Relaxed structures: CrGaB2O6

One point defect at a time was put into CrGaB2O6: B vacancy; Ga vacancy. The perfect cell has 40 atoms. Its lattice was held, and the atoms relaxed.

A neutral B vacancy in CrGaB2O6 (R-3), 40-atom cell, spin-polarized, relaxed in r2SCAN (VASP):
{"group": "R3", "cell": {"a": 9.172, "c": 14.254}, "sites": [["B", "3a", 0, 0, 0.7502], ["B", "9b", 0.0002, 0.5028, 0.7502], ["B", "9b", 0.0007, 0.5037, 0.249], ["Cr", "3a", 0, 0, 0.498], ["Cr", "9b", 0.1637, 0.3413, 0.8375], ["Ga", "3a", 0, 0, 0.0013], ["Ga", "9b", 0.0008, 0.4984, 0.9992], ["O", "9b", 0.0004, 0.6542, 0.2493], ["O", "9b", 0.0009, 0.8493, 0.7502], ["O", "9b", 0.0017, 0.3525, 0.7505], ["O", "9b", 0.0137, 0.8317, 0.0846], ["O", "9b", 0.0201, 0.1825, 0.5828], ["O", "9b", 0.1661, 0.6822, 0.0816], ["O", "9b", 0.1707, 0.4882, 0.9162], ["O", "9b", 0.1712, 0.4841, 0.5825]]}

A neutral B vacancy in CrGaB2O6 (R-3), 40-atom cell, spin-polarized, relaxed in PBEsol (VASP):
{"group": "R3", "cell": {"a": 9.164, "c": 14.168}, "sites": [["B", "3a", 0, 0, 0.75], ["B", "9b", 0.0004, 0.503, 0.7506], ["B", "9b", 0.0005, 0.5038, 0.2486], ["Cr", "3a", 0, 0, 0.498], ["Cr", "9b", 0.1637, 0.3421, 0.8383], ["Ga", "3a", 0, 0, 0.0016], ["Ga", "9b", 0.0015, 0.4983, 0.9991], ["O", "9b", 0.0016, 0.8491, 0.7501], ["O", "9b", 0.0034, 0.353, 0.751], ["O", "9b", 0.012, 0.8301, 0.085], ["O", "9b", 0.0124, 0.6782, 0.5825], ["O", "9b", 0.0203, 0.1815, 0.582], ["O", "9b", 0.1675, 0.6823, 0.0821], ["O", "9b", 0.1696, 0.4862, 0.9156], ["O", "9b", 0.1706, 0.4844, 0.5819]]}

A neutral Ga vacancy in CrGaB2O6 (R-3), 40-atom cell, spin-polarized, relaxed in r2SCAN (VASP):
{"group": "R-3", "cell": {"a": 9.172, "c": 14.254}, "sites": [["B", "6c", 0, 0, 0.2474], ["B", "18f", 0.0008, 0.5048, 0.7522], ["Cr", "3b", 0, 0, 0.5], ["Cr", "9d", 0, 0.5, 0.5], ["Ga", "9e", 0, 0.5, 0], ["O", "18f", 0.0011, 0.8501, 0.7512], ["O", "18f", 0.005, 0.3565, 0.7476], ["O", "18f", 0.0091, 0.8184, 0.096], ["O", "18f", 0.0141, 0.1795, 0.5858]]}

A neutral Ga vacancy in CrGaB2O6 (R-3), 40-atom cell, spin-polarized, relaxed in PBEsol (VASP):
{"group": "R-3", "cell": {"a": 9.164, "c": 14.168}, "sites": [["B", "6c", 0, 0, 0.2471], ["B", "18f", 0.0011, 0.5045, 0.7524], ["Cr", "3b", 0, 0, 0.5], ["Cr", "9d", 0, 0.5, 0.5], ["Ga", "9e", 0, 0.5, 0], ["O", "18f", 0.0024, 0.8501, 0.751], ["O", "18f", 0.0063, 0.3558, 0.7476], ["O", "18f", 0.0094, 0.8188, 0.0967], ["O", "18f", 0.0145, 0.1781, 0.5847]]}
